Computed properties of ScMnSi (Pnma)

ScMnSi was built from ScMnGe (P-62m) by relaxing it anew from a structure of space group Pnma, then replacing Ge by Si.

Method
Structure relaxed by PBEsol in our DFT code. Also run on that structure: the hybrid HSE06 (our DFT code). Relaxed separately: the machine-learned potential PET-OMat-S.

Computing times, on virtual CPUs of a shared AMD EPYC server
Method | k-points | One run
PBEsol (our DFT code) | 5×9×4 | 2.1 min on 1 CPU
r2SCAN (VASP) | 5×9×4 | not given
MVS (VASP) | 5×9×4 | not given
HSE06 (our DFT code) | 5×9×4 | 2.2 min on 8 CPUs
PET-OMat-S | n/a | under 1 s on 1 CPU
PBEsol+DMFT (w2dynamics) | 10×6×6 | not given
One run is the wall time to compute the 12-atom cell from scratch, at fixed geometry with those k-points, plus any analysis of its bands, orbitals and charges, which differs between methods. DMFT's k-points and times are for primitive cells, which can have fewer atoms, and one run covers its bands and all the iterations of its loop.

The formation energy's elemental references include antiferromagnetic fcc Mn. HSE06 tends to make a metal's bands too wide and its moments too large, so a GGA is often nearer to measurement. The density of states is a broadened average over interpolated bands, and can be 20% or more from the value at the Fermi level itself. Bulk ScMnSi was computed with one antiparallel order, which can lower its symmetry. At its relaxed geometry under PBEsol, the parallel order ends about 15 meV per magnetic atom higher, and no other order was tried.

Structure
The crystal is orthorhombic (Pnma). Its primitive cell in POSCAR format:
ScMnSi
1.0
6.5857 0 0
0 3.6311 0
0 0 7.5344
Sc Mn Si
4 4 4
Direct
0.5282 0.25 0.6752
0.4718 0.75 0.3248
0.9718 0.75 0.1752
0.0282 0.25 0.8248
0.6326 0.25 0.0589
0.3674 0.75 0.9411
0.8674 0.75 0.5589
0.1326 0.25 0.4411
0.7725 0.25 0.371
0.2275 0.75 0.629
0.7275 0.75 0.871
0.2725 0.25 0.129

Properties
Formation energy (eV/atom): PBEsol gives −0.645, PET-OMat-S gives −0.634
Volume per atom (Å³): PBEsol gives 15.01, PET-OMat-S gives 15.69
Bulk modulus (GPa): PET-OMat-S gives 111
Density of states within 0.4 eV of E_F (states/eV per atom): PBEsol gives 0.84, HSE06 gives 0.51

It has no band gap in PBEsol, and the states at the Fermi level are mainly Mn d and Sc d. It has none in HSE06 either. Dynamical mean-field theory (PBEsol+DMFT in w2dynamics; U = 6 eV and J = 0.76 eV on Mn d) describes the paramagnet at 600 K. Such results depend on U and J. The paramagnet is a metal whose quasiparticles are damped, so its mass enhancement is rough. It has a mass enhancement of 3.5 and unscreened d moments of up to 1.7 μB.

Stability
At 0 K, PET-OMat-S finds no imaginary vibration in a supercell of 48 atoms.